Relaxed structures: TiNbAlC

A uniaxial stress strained TiNbAlC along [0001]. Positive strain is tensile. The atoms and the rest of the lattice relaxed, so that the only stress is the imposed one.

TiNbAlC (P-6m2), +1% uniaxial strain along [0001], relaxed in PBEsol:
{"group": "P-6m2", "cell": {"a": 3.045, "c": 13.937}, "sites": [["Al", "1d", "1/3", "2/3", 0.5], ["Al", "1e", "2/3", "1/3", 0], ["C", "2g", 0, 0, 0.2556], ["Nb", "2h", "1/3", "2/3", 0.1635], ["Ti", "2i", "2/3", "1/3", 0.3366]]}

TiNbAlC (P-6m2), +2% uniaxial strain along [0001], relaxed in PBEsol:
{"group": "P-6m2", "cell": {"a": 3.039, "c": 14.074}, "sites": [["Al", "1d", "1/3", "2/3", 0.5], ["Al", "1e", "2/3", "1/3", 0], ["C", "2g", 0, 0, 0.2555], ["Nb", "2h", "1/3", "2/3", 0.1637], ["Ti", "2i", "2/3", "1/3", 0.336]]}

TiNbAlC (P-6m2), +3% uniaxial strain along [0001], relaxed in PBEsol:
{"group": "P-6m2", "cell": {"a": 3.034, "c": 14.212}, "sites": [["Al", "1d", "1/3", "2/3", 0.5], ["Al", "1e", "2/3", "1/3", 0], ["C", "2g", 0, 0, 0.2553], ["Nb", "2h", "1/3", "2/3", 0.164], ["Ti", "2i", "2/3", "1/3", 0.3354]]}

TiNbAlC (P-6m2), +3% uniaxial strain along [0001], other dimensions held, relaxed in PBEsol:
{"group": "P-6m2", "cell": {"a": 3.052, "c": 14.212}, "sites": [["Al", "1d", "1/3", "2/3", 0.5], ["Al", "1e", "2/3", "1/3", 0], ["C", "2g", 0, 0, 0.255], ["Nb", "2h", "1/3", "2/3", 0.164], ["Ti", "2i", "2/3", "1/3", 0.335]]}
